Relaxed structures: SnSi5C6

Hydrostatic pressure was applied to SnSi5C6. The atoms and the lattice relaxed at each pressure.

SnSi5C6 (P3m1), at 1.5 GPa, relaxed in PBEsol:
{"group": "P3m1", "cell": {"a": 3.15, "c": 15.536}, "sites": [["C", "1a", 0, 0, 0.3775], ["C", "1a", 0, 0, 0.8588], ["C", "1b", "1/3", "2/3", 0.0594], ["C", "1b", "1/3", "2/3", 0.6995], ["C", "1c", "2/3", "1/3", 0.2169], ["C", "1c", "2/3", "1/3", 0.5389], ["Si", "1a", 0, 0, 0.4991], ["Si", "1b", "1/3", "2/3", 0.1776], ["Si", "1b", "1/3", "2/3", 0.8209], ["Si", "1c", "2/3", "1/3", 0.3381], ["Si", "1c", "2/3", "1/3", 0.6601], ["Sn", "1a", 0, 0, 0.9994]]}

SnSi5C6 (P3m1), at 3 GPa, relaxed in PBEsol:
{"group": "P3m1", "cell": {"a": 3.143, "c": 15.501}, "sites": [["C", "1a", 0, 0, 0.3775], ["C", "1a", 0, 0, 0.8588], ["C", "1b", "1/3", "2/3", 0.0594], ["C", "1b", "1/3", "2/3", 0.6995], ["C", "1c", "2/3", "1/3", 0.217], ["C", "1c", "2/3", "1/3", 0.5389], ["Si", "1a", 0, 0, 0.4991], ["Si", "1b", "1/3", "2/3", 0.1777], ["Si", "1b", "1/3", "2/3", 0.8209], ["Si", "1c", "2/3", "1/3", 0.3381], ["Si", "1c", "2/3", "1/3", 0.6601], ["Sn", "1a", 0, 0, 0.9993]]}

SnSi5C6 (P3m1), at 4.5 GPa, relaxed in PBEsol:
{"group": "P3m1", "cell": {"a": 3.135, "c": 15.467}, "sites": [["C", "1a", 0, 0, 0.3775], ["C", "1a", 0, 0, 0.8588], ["C", "1b", "1/3", "2/3", 0.0595], ["C", "1b", "1/3", "2/3", 0.6995], ["C", "1c", "2/3", "1/3", 0.217], ["C", "1c", "2/3", "1/3", 0.5389], ["Si", "1a", 0, 0, 0.4991], ["Si", "1b", "1/3", "2/3", 0.1777], ["Si", "1b", "1/3", "2/3", 0.8208], ["Si", "1c", "2/3", "1/3", 0.3382], ["Si", "1c", "2/3", "1/3", 0.6601], ["Sn", "1a", 0, 0, 0.9991]]}

SnSi5C6 (P3m1), at 6 GPa, relaxed in PBEsol:
{"group": "P3m1", "cell": {"a": 3.128, "c": 15.433}, "sites": [["C", "1a", 0, 0, 0.3775], ["C", "1a", 0, 0, 0.8588], ["C", "1b", "1/3", "2/3", 0.0595], ["C", "1b", "1/3", "2/3", 0.6995], ["C", "1c", "2/3", "1/3", 0.217], ["C", "1c", "2/3", "1/3", 0.5389], ["Si", "1a", 0, 0, 0.4991], ["Si", "1b", "1/3", "2/3", 0.1778], ["Si", "1b", "1/3", "2/3", 0.8208], ["Si", "1c", "2/3", "1/3", 0.3382], ["Si", "1c", "2/3", "1/3", 0.6601], ["Sn", "1a", 0, 0, 0.999]]}
